Relaxed structures: Pt3Ni5Ge5Si3

One point defect at a time was put into Pt3Ni5Ge5Si3: Ge vacancy (site 2 of 4); Ni-on-Ge antisite (site 2 of 4). The perfect cell has 32 atoms. Its lattice was held, and the atoms relaxed.

Pt3Ni5Ge5Si3 (Cm), relaxed in r2SCAN:
{"group": "Cm", "cell": {"a": 11.843, "b": 6.998, "c": 5.409, "beta": 90.31}, "sites": [["Ge", "2a", 0.1595, 0.5, 0.1971], ["Ge", "2a", 0.335, 0.5, 0.662], ["Ge", "2a", 0.3367, 0, 0.6762], ["Ge", "4b", 0.081, 0.2601, 0.796], ["Ni", "2a", 0.0216, 0.5, 0.4959], ["Ni", "2a", 0.0308, 0, 0.498], ["Ni", "2a", 0.4706, 0, 0.0116], ["Ni", "4b", 0.2214, 0.244, 0.4929], ["Pt", "2a", 0.4756, 0.5, 0.0123], ["Pt", "4b", 0.2794, 0.2433, 0.0086], ["Si", "2a", 0.1666, 0, 0.2036], ["Si", "4b", 0.4201, 0.2482, 0.3241]]}

Pt3Ni5Ge5Si3 (Cm), relaxed in PBEsol:
{"group": "Cm", "cell": {"a": 11.746, "b": 6.986, "c": 5.395, "beta": 90.37}, "sites": [["Ge", "2a", 0.1641, 0.5, 0.3258], ["Ge", "2a", 0.1666, 0, 0.3394], ["Ge", "2a", 0.3395, 0, 0.8039], ["Ge", "4b", 0.4199, 0.2399, 0.2021], ["Ni", "2a", 0.0306, 0.5, 0.9859], ["Ni", "2a", 0.4685, 0.5, 0.4997], ["Ni", "2a", 0.4764, 0, 0.5017], ["Ni", "4b", 0.2801, 0.2557, 0.509], ["Pt", "2a", 0.0257, 0, 0.9865], ["Pt", "4b", 0.2195, 0.2569, 0.9935], ["Si", "2a", 0.333, 0.5, 0.7972], ["Si", "4b", 0.0783, 0.2525, 0.6753]]}

A neutral Ge vacancy (site 2 of 4) in Pt3Ni5Ge5Si3 (Cm), 32-atom cell, relaxed in r2SCAN:
31
Lattice="0 6.9976 0 -5.907 -3.4988 5.3933 5.9361 3.4988 5.425" pbc="T T T"
Si 0.997 1.737 1.717
Si 0.917 5.229 1.743
Ni -2.611 1.709 2.643
Ni -0.348 0.015 2.692
Ni -0.238 3.456 2.684
Ni -2.653 5.31 2.659
Ge 2.012 7.018 3.632
Ge 1.985 3.483 3.682
Ge -0.968 1.816 4.318
Ge -0.937 5.165 4.252
Pt -3.245 -1.69 5.391
Ni 0.353 3.506 5.442
Pt -3.308 1.701 5.461
Pt 2.644 1.802 5.483
Pt -5.621 3.5 5.498
Pt 2.596 5.192 5.506
Pt 0.288 6.978 5.455
Ni -5.497 -0.059 5.568
Ge 4.092 7.04 6.403
Si -1.953 0 6.523
Ge -1.874 3.516 6.472
Si 4.001 3.474 6.455
Si 0.961 1.767 7.115
Si 0.88 5.244 7.211
Ni -2.659 5.289 8.035
Ni -0.325 0.088 8.094
Ni -2.588 1.722 8.102
Ni -0.239 3.432 8.069
Ge 1.934 6.973 9.005
Ge 1.893 3.529 9.087
Ge -0.916 1.845 9.761

A neutral Ge vacancy (site 2 of 4) in Pt3Ni5Ge5Si3 (Cm), 32-atom cell, relaxed in PBEsol:
31
Lattice="0 6.9861 0 -5.8554 -3.4931 5.3762 5.8901 3.4931 5.4141" pbc="T T T"
Si 0.976 1.735 1.709
Si 0.9 5.216 1.751
Ni -2.568 1.71 2.619
Ni -2.613 5.298 2.643
Ni -0.347 0.022 2.694
Ni -0.254 3.443 2.679
Ge 2.02 7.012 3.619
Ge 1.978 3.473 3.661
Ge -0.914 5.156 4.247
Ge -0.947 1.814 4.314
Pt -3.231 -1.69 5.364
Pt -3.286 1.698 5.433
Ni 0.365 3.502 5.446
Pt 0.303 6.967 5.449
Ni -5.448 -0.038 5.542
Pt 2.605 1.804 5.464
Pt -5.563 3.472 5.476
Pt 2.566 5.182 5.478
Si 3.965 3.468 6.444
Ge 4.048 7.034 6.383
Si -1.939 -0.002 6.501
Ge -1.864 3.51 6.453
Si 0.924 1.775 7.107
Si 0.859 5.23 7.189
Ni -2.585 5.279 8.017
Ni -0.331 0.07 8.093
Ni -2.55 1.72 8.07
Ni -0.262 3.448 8.085
Ge 1.943 6.962 8.972
Ge 1.897 3.526 9.051
Ge -0.891 1.832 9.745

A neutral Ni-on-Ge antisite (site 2 of 4) in Pt3Ni5Ge5Si3 (Cm), 32-atom cell, relaxed in r2SCAN:
32
Lattice="0 6.9976 0 -5.907 -3.4988 5.3933 5.9361 3.4988 5.425" pbc="T T T"
Si 0.907 5.236 1.715
Si 1.002 1.742 1.78
Ni -0.371 0.001 2.695
Ni -2.644 1.701 2.663
Ni -0.253 3.486 2.719
Ni -2.639 5.309 2.65
Ge 1.987 7.013 3.613
Ge 1.971 3.521 3.68
Ge -0.963 1.807 4.302
Ge -0.957 5.179 4.277
Pt -3.254 -1.693 5.417
Pt -3.307 1.701 5.441
Pt 2.668 1.817 5.448
Ni 0.352 3.511 5.438
Pt -5.618 3.545 5.49
Pt 2.597 5.212 5.526
Pt 0.296 6.982 5.466
Ni -5.462 -0.097 5.606
Ge 4.127 7.065 6.384
Si -1.956 0.009 6.515
Ge -1.89 3.506 6.458
Si 3.998 3.494 6.458
Si 0.989 1.742 7.108
Si 0.861 5.24 7.246
Ni -0.242 3.393 8.008
Ni -0.353 0.061 8.108
Ni -2.605 1.73 8.079
Ni -2.637 5.312 8.054
Ge 1.938 6.995 8.999
Ge 1.87 3.513 9.09
Ge -0.944 1.88 9.745
Ni -0.816 5.054 9.704

A neutral Ni-on-Ge antisite (site 2 of 4) in Pt3Ni5Ge5Si3 (Cm), 32-atom cell, relaxed in PBEsol:
32
Lattice="0 6.9861 0 -5.8554 -3.4931 5.3762 5.8901 3.4931 5.4141" pbc="T T T"
Si 0.879 5.223 1.713
Si 0.985 1.741 1.78
Ni -2.599 1.705 2.638
Ni -2.597 5.295 2.633
Ni -0.369 0.004 2.699
Ni -0.269 3.474 2.715
Ge 2.002 7.003 3.602
Ge 1.965 3.513 3.659
Ge -0.944 1.804 4.298
Ge -0.932 5.17 4.274
Pt -3.236 -1.692 5.389
Pt -3.292 1.699 5.41
Pt 2.624 1.82 5.428
Ni 0.364 3.502 5.441
Pt -5.55 3.539 5.476
Pt 2.566 5.199 5.502
Pt 0.312 6.974 5.459
Ni -5.405 -0.094 5.585
Ge -1.883 3.498 6.434
Si 3.966 3.484 6.444
Ge 4.082 7.057 6.366
Si -1.942 0.011 6.488
Si 0.959 1.746 7.102
Si 0.836 5.227 7.223
Ni -2.566 1.724 8.044
Ni -0.264 3.399 8.012
Ni -2.572 5.301 8.021
Ni -0.361 0.051 8.103
Ge 1.944 6.983 8.965
Ge 1.875 3.507 9.051
Ge -0.924 1.869 9.725
Ni -0.809 5.056 9.718
